Relaxed structures: MoVS4

In a sheet of MoVS4, every V atom was replaced by Ti, Nb or Ta. Each began in the structure of MoVS4, and the atoms and the in-plane lattice relaxed within its symmetry.

A sheet of MoNbS4, held on the lattice of MoVS4, relaxed in PBEsol (VASP):
6
Lattice="0 3.1367 0 -5.4445 0 0 0 0 16.0589" pbc="T T F"
S -4.529 1.568 6.437
S -1.755 0 6.455
Nb -3.61 0 8.029
Mo -0.868 1.568 8.029
S -1.755 0 9.604
S -4.529 1.568 9.622
